Relaxed structures: Ca2Pt4Zn3Sn

In Ca2Pt4Zn3Sn, one Zn atom in 12 (5-fold site) was replaced by Li, Al or In. All runs used one cell of 40 atoms, in which the atoms and the lattice relaxed.

Ca2Pt4Zn3Sn (P-4m2), relaxed in r2SCAN:
{"group": "P-4m2", "cell": {"a": 4.227, "c": 10.799}, "sites": [["Ca", "2g", 0, 0.5, 0.23], ["Pt", "1a", 0, 0, 0], ["Pt", "1b", 0.5, 0.5, 0], ["Pt", "2g", 0, 0.5, 0.6438], ["Sn", "1d", 0, 0, 0.5], ["Zn", "1c", 0.5, 0.5, 0.5], ["Zn", "2g", 0, 0.5, 0.8721]]}

Ca2Pt4Zn3Sn (P-4m2), relaxed in PBEsol:
{"group": "P-4m2", "cell": {"a": 4.165, "c": 10.914}, "sites": [["Ca", "2g", 0, 0.5, 0.2296], ["Pt", "1a", 0, 0, 0], ["Pt", "1b", 0.5, 0.5, 0], ["Pt", "2g", 0, 0.5, 0.6453], ["Sn", "1d", 0, 0, 0.5], ["Zn", "1c", 0.5, 0.5, 0.5], ["Zn", "2g", 0, 0.5, 0.8704]]}

Li substituting for Zn (5-fold site) in Ca2Pt4Zn3Sn (P-4m2), 1 in 12, relaxed in r2SCAN:
40
Lattice="0 8.5018 0 -8.4799 0 0 4.2399 4.2509 10.6914" pbc="T T T"
Pt -6.399 2.125 0.008
Pt -2.081 2.125 0.008
Zn -6.356 4.259 1.354
Zn -2.124 4.259 1.354
Zn -6.356 8.494 1.354
Zn -2.124 8.494 1.354
Ca -4.24 2.125 2.402
Ca 0 6.376 2.405
Ca 0 2.125 2.475
Ca -4.24 6.376 2.476
Pt -6.373 4.242 3.818
Pt -2.106 4.242 3.818
Pt -6.373 8.511 3.818
Pt -2.106 8.511 3.818
Zn -6.342 2.125 5.347
Zn -2.138 2.125 5.347
Sn -4.24 4.233 5.339
Zn -2.109 6.376 5.338
Zn 2.109 6.376 5.338
Sn -4.24 8.52 5.339
Sn 0 4.29 5.371
Sn 0 8.463 5.371
Pt -4.24 6.376 6.829
Pt 0 10.627 6.813
Pt 0 6.376 6.944
Pt -4.24 10.627 6.912
Ca -2.117 4.25 8.254
Ca 2.117 4.25 8.254
Ca -2.117 8.503 8.254
Ca 2.117 8.503 8.254
Zn -4.24 6.376 9.275
Li 0 10.627 9.276
Zn 0 6.376 9.418
Zn -4.24 10.627 9.396
Pt -4.24 4.284 10.684
Pt -4.24 8.469 10.684
Pt 0 8.574 10.681
Pt -2.052 10.627 10.674
Pt 2.052 10.627 10.674
Pt 0 12.681 10.681

Li substituting for Zn (5-fold site) in Ca2Pt4Zn3Sn (P-4m2), 1 in 12, relaxed in PBEsol:
40
Lattice="0 8.3723 0 -8.3547 0 0 4.1774 4.1862 10.8111" pbc="T T T"
Pt -6.296 2.093 0.005
Pt -2.058 2.093 0.005
Zn -6.261 4.194 1.389
Zn -2.093 4.194 1.389
Zn -6.261 8.365 1.389
Zn -2.093 8.365 1.389
Ca -4.177 2.093 2.428
Ca 0 6.279 2.43
Ca 0 2.093 2.492
Ca -4.177 6.279 2.495
Pt -6.28 4.177 3.844
Pt -2.075 4.177 3.844
Pt -6.28 8.381 3.844
Pt -2.075 8.381 3.844
Sn -4.177 4.17 5.399
Sn 0 4.216 5.428
Zn -2.081 6.279 5.401
Zn 2.081 6.279 5.401
Sn 0 8.342 5.428
Sn -4.177 8.388 5.399
Zn -6.253 10.465 5.41
Zn -2.101 10.465 5.41
Pt -4.177 6.279 6.933
Pt 0 10.465 6.925
Pt 0 6.279 7.025
Pt -4.177 10.465 7
Ca -2.087 4.186 8.35
Ca 2.087 4.186 8.35
Ca -2.087 8.373 8.35
Ca 2.087 8.373 8.35
Zn -4.177 6.279 9.373
Li 0 10.465 9.379
Zn 0 6.279 9.487
Zn -4.177 10.465 9.469
Pt -4.177 4.212 10.805
Pt -4.177 8.347 10.805
Pt 0 8.436 10.799
Pt -2.029 10.465 10.794
Pt 2.029 10.465 10.794
Pt 0 12.495 10.799

Al substituting for Zn (5-fold site) in Ca2Pt4Zn3Sn (P-4m2), 1 in 12, relaxed in r2SCAN:
40
Lattice="0 8.445 0 -8.441 0 0 4.2205 4.2225 10.8191" pbc="T T T"
Zn -6.332 4.222 1.383
Zn -2.109 4.222 1.383
Zn -6.332 8.446 1.383
Zn -2.109 8.446 1.383
Ca -4.221 2.111 2.542
Ca 0 2.111 2.47
Ca -4.221 6.334 2.484
Ca 0 6.334 2.557
Pt -6.354 4.207 3.851
Pt -2.087 4.207 3.851
Pt -6.354 8.461 3.851
Pt -2.087 8.461 3.851
Sn -4.221 4.234 5.379
Zn -6.335 6.334 5.385
Zn -2.106 6.334 5.385
Sn -4.221 8.434 5.379
Zn -2.081 10.556 5.442
Zn 2.081 10.556 5.442
Sn 0 4.167 5.452
Sn 0 8.5 5.452
Pt 0 6.334 6.923
Pt -4.221 10.556 6.922
Pt -4.221 6.334 6.961
Pt 0 10.556 7.142
Ca -2.131 4.244 8.296
Ca 2.131 4.244 8.296
Ca -2.131 8.424 8.296
Ca 2.131 8.424 8.296
Zn -4.221 6.334 9.442
Zn 0 6.334 9.378
Zn -4.221 10.556 9.378
Al 0 10.556 9.589
Pt 0 4.249 10.799
Pt -2.092 6.334 10.808
Pt 2.092 6.334 10.808
Pt 0 8.418 10.799
Pt -4.221 8.464 10.808
Pt -2.137 10.556 10.8
Pt 2.137 10.556 10.8
Pt -4.221 12.649 10.808

Al substituting for Zn (5-fold site) in Ca2Pt4Zn3Sn (P-4m2), 1 in 12, relaxed in PBEsol:
40
Lattice="0 8.3487 0 -8.3396 0 0 4.1698 4.1744 10.8869" pbc="T T T"
Zn -6.257 4.174 1.407
Zn -2.083 4.174 1.407
Zn -6.257 8.35 1.407
Zn -2.083 8.35 1.407
Ca 0 2.087 2.479
Ca -4.17 6.262 2.496
Ca -4.17 2.087 2.551
Ca 0 6.262 2.568
Pt -6.283 4.153 3.865
Pt -2.056 4.153 3.865
Pt -6.283 8.37 3.865
Pt -2.056 8.37 3.865
Sn -4.17 4.184 5.409
Zn -6.262 6.262 5.412
Zn -2.078 6.262 5.412
Sn -4.17 8.339 5.409
Sn 0 4.118 5.493
Sn 0 8.405 5.493
Zn -2.056 10.436 5.48
Zn 2.056 10.436 5.48
Pt -4.17 6.262 7.008
Pt 0 6.262 6.98
Pt -4.17 10.436 6.978
Pt 0 10.436 7.199
Ca -2.107 4.197 8.351
Ca 2.107 4.197 8.351
Ca -2.107 8.326 8.351
Ca 2.107 8.326 8.351
Zn 0 6.262 9.425
Zn -4.17 10.436 9.423
Zn -4.17 6.262 9.477
Al 0 10.436 9.64
Pt 0 4.207 10.872
Pt -2.072 6.262 10.875
Pt 2.072 6.262 10.875
Pt 0 8.316 10.872
Pt -4.17 8.362 10.872
Pt -2.118 10.436 10.872
Pt 2.118 10.436 10.872
Pt -4.17 12.509 10.872

In substituting for Zn (5-fold site) in Ca2Pt4Zn3Sn (P-4m2), 1 in 12, relaxed in r2SCAN:
40
Lattice="0 8.4833 0 -8.4861 0 0 4.243 4.2416 10.869" pbc="T T T"
Pt -6.344 2.121 0.002
Pt -2.142 2.121 0.002
Pt 0 4.263 -0.001
Pt 0 8.462 -0.001
Pt -4.243 0.141 0.068
Pt -4.243 4.101 0.068
Pt -6.507 6.362 0.066
Pt -1.979 6.362 0.066
Zn -6.377 4.23 1.405
Zn -2.109 4.23 1.405
Zn -6.377 8.495 1.405
Zn -2.109 8.495 1.405
Ca 0 2.121 2.483
Ca -4.243 6.362 2.472
Ca -4.243 2.121 2.585
Ca 0 6.362 2.58
Pt -6.355 4.249 3.873
Pt -2.131 4.249 3.873
Pt -6.355 8.476 3.873
Pt -2.131 8.476 3.873
Zn -6.364 2.121 5.414
Zn -2.122 2.121 5.414
Sn 0 4.236 5.403
Sn -4.243 4.269 5.43
Zn -6.35 6.362 5.433
Zn -2.136 6.362 5.433
Sn -4.243 8.456 5.43
Sn 0 8.489 5.403
Pt 0 6.362 6.943
Pt -4.243 10.604 6.939
Pt 0 10.604 6.946
Pt -4.243 6.362 7.036
Ca -2.171 4.295 8.325
Ca 2.171 4.295 8.325
Ca -2.171 8.43 8.325
Ca 2.171 8.43 8.325
Zn 0 6.362 9.395
Zn -4.243 10.604 9.39
Zn -4.243 6.362 9.528
In 0 10.604 9.561

In substituting for Zn (5-fold site) in Ca2Pt4Zn3Sn (P-4m2), 1 in 12, relaxed in PBEsol:
40
Lattice="0 8.3735 0 -8.3832 0 0 4.1916 4.1867 10.9455" pbc="T T T"
Pt -6.274 2.093 0
Pt -2.109 2.093 0
Pt 0 4.201 -0.001
Pt 0 8.359 -0.001
Pt -4.192 0.13 0.071
Pt -4.192 4.057 0.071
Pt -6.419 6.28 0.066
Pt -1.964 6.28 0.066
Zn -6.302 4.173 1.43
Zn -2.081 4.173 1.43
Zn -6.302 8.387 1.43
Zn -2.081 8.387 1.43
Ca 0 2.093 2.505
Ca -4.192 6.28 2.48
Ca -4.192 2.093 2.593
Ca 0 6.28 2.587
Pt -6.278 4.195 3.888
Pt -2.106 4.195 3.888
Pt -6.278 8.365 3.888
Pt -2.106 8.365 3.888
Sn 0 4.187 5.441
Sn 0 8.374 5.441
Zn -6.284 2.093 5.451
Zn -2.099 2.093 5.451
Sn -4.192 4.21 5.468
Zn -6.275 6.28 5.474
Zn -2.108 6.28 5.474
Sn -4.192 8.35 5.468
Pt 0 6.28 7.016
Pt -4.192 10.467 7.01
Pt 0 10.467 7
Pt -4.192 6.28 7.09
Ca -2.146 4.24 8.386
Ca 2.146 4.24 8.386
Ca -2.146 8.32 8.386
Ca 2.146 8.32 8.386
Zn 0 6.28 9.462
Zn -4.192 10.467 9.456
Zn -4.192 6.28 9.568
In 0 10.467 9.6
